Relaxed structures: Co2Ni

A uniaxial stress strained Co2Ni along [001]. Positive strain is tensile. Indices refer to the conventional cell of the ordered crystal (Cm). On the hexagonal axes of the simpler crystal in which Co and Ni aren't told apart, [001] is of the type <10-11>. The atoms and the rest of the lattice relaxed, so that the only stress is the imposed one.

Co2Ni (Cm), spin-polarized, relaxed in PBEsol (VASP):
{"group": "Cm", "cell": {"a": 9.017, "b": 2.446, "c": 5.824, "beta": 104.86}, "sites": [["Co", "2a", 0.0281, 0.5, 0.8065], ["Co", "2a", 0.1384, 0, 0.5284], ["Co", "2a", 0.3058, 0.5, 0.8602], ["Co", "2a", 0.4719, 0, 0.1936], ["Ni", "2a", 0.1943, 0, 0.1375], ["Ni", "2a", 0.3614, 0.5, 0.4738]]}

Co2Ni (Cm), +1% uniaxial strain along [001], spin-polarized, relaxed in r2SCAN (VASP):
{"group": "Cm", "cell": {"a": 9.084, "b": 2.451, "c": 5.945, "beta": 105.07}, "sites": [["Co", "2a", 0.0286, 0.5, 0.8077], ["Co", "2a", 0.1388, 0, 0.5264], ["Co", "2a", 0.3039, 0.5, 0.8599], ["Co", "2a", 0.4715, 0, 0.1922], ["Ni", "2a", 0.1954, 0, 0.1394], ["Ni", "2a", 0.3617, 0.5, 0.4744]]}

Co2Ni (Cm), +1% uniaxial strain along [001], spin-polarized, relaxed in PBEsol (VASP):
{"group": "Cm", "cell": {"a": 8.993, "b": 2.44, "c": 5.882, "beta": 105.03}, "sites": [["Co", "2a", 0.0283, 0.5, 0.8069], ["Co", "2a", 0.1382, 0, 0.5281], ["Co", "2a", 0.3057, 0.5, 0.8598], ["Co", "2a", 0.4718, 0, 0.1932], ["Ni", "2a", 0.1946, 0, 0.1377], ["Ni", "2a", 0.3615, 0.5, 0.4742]]}

Co2Ni (Cm), +2% uniaxial strain along [001], spin-polarized, relaxed in r2SCAN (VASP):
{"group": "Cm", "cell": {"a": 9.063, "b": 2.445, "c": 6.004, "beta": 105.24}, "sites": [["Co", "2a", 0.0287, 0.5, 0.8082], ["Co", "2a", 0.1388, 0, 0.5261], ["Co", "2a", 0.3035, 0.5, 0.8593], ["Co", "2a", 0.4714, 0, 0.1919], ["Ni", "2a", 0.1957, 0, 0.1397], ["Ni", "2a", 0.3619, 0.5, 0.4747]]}

Co2Ni (Cm), +2% uniaxial strain along [001], spin-polarized, relaxed in PBEsol (VASP):
{"group": "Cm", "cell": {"a": 8.97, "b": 2.434, "c": 5.941, "beta": 105.22}, "sites": [["Co", "2a", 0.0284, 0.5, 0.8071], ["Co", "2a", 0.138, 0, 0.528], ["Co", "2a", 0.3056, 0.5, 0.8596], ["Co", "2a", 0.4718, 0, 0.1931], ["Ni", "2a", 0.1947, 0, 0.1378], ["Ni", "2a", 0.3615, 0.5, 0.4745]]}

Co2Ni (Cm), +3% uniaxial strain along [001], spin-polarized, relaxed in r2SCAN (VASP):
{"group": "Cm", "cell": {"a": 9.042, "b": 2.44, "c": 6.062, "beta": 105.44}, "sites": [["Co", "2a", 0.0287, 0.5, 0.8086], ["Co", "2a", 0.1388, 0, 0.526], ["Co", "2a", 0.3032, 0.5, 0.859], ["Co", "2a", 0.4713, 0, 0.1917], ["Ni", "2a", 0.1959, 0, 0.1399], ["Ni", "2a", 0.3621, 0.5, 0.4748]]}

Co2Ni (Cm), +3% uniaxial strain along [001], spin-polarized, relaxed in PBEsol (VASP):
{"group": "Cm", "cell": {"a": 8.948, "b": 2.429, "c": 5.999, "beta": 105.44}, "sites": [["Co", "2a", 0.0284, 0.5, 0.8072], ["Co", "2a", 0.1379, 0, 0.528], ["Co", "2a", 0.3056, 0.5, 0.8595], ["Co", "2a", 0.4718, 0, 0.1931], ["Ni", "2a", 0.1948, 0, 0.1377], ["Ni", "2a", 0.3615, 0.5, 0.4746]]}

Co2Ni (Cm), +3% uniaxial strain along [001], other dimensions held, spin-polarized, relaxed in r2SCAN (VASP):
{"group": "Cm", "cell": {"a": 9.125, "b": 2.457, "c": 6.062, "beta": 105.35}, "sites": [["Co", "2a", 0.0287, 0.5, 0.8086], ["Co", "2a", 0.1389, 0, 0.5259], ["Co", "2a", 0.3032, 0.5, 0.8591], ["Co", "2a", 0.4713, 0, 0.1916], ["Ni", "2a", 0.1958, 0, 0.1399], ["Ni", "2a", 0.3621, 0.5, 0.4749]]}

Co2Ni (Cm), +3% uniaxial strain along [001], other dimensions held, spin-polarized, relaxed in PBEsol (VASP):
{"group": "Cm", "cell": {"a": 9.035, "b": 2.446, "c": 5.999, "beta": 105.29}, "sites": [["Co", "2a", 0.0285, 0.5, 0.8073], ["Co", "2a", 0.138, 0, 0.528], ["Co", "2a", 0.3055, 0.5, 0.8595], ["Co", "2a", 0.4717, 0, 0.1929], ["Ni", "2a", 0.1948, 0, 0.1377], ["Ni", "2a", 0.3616, 0.5, 0.4747]]}
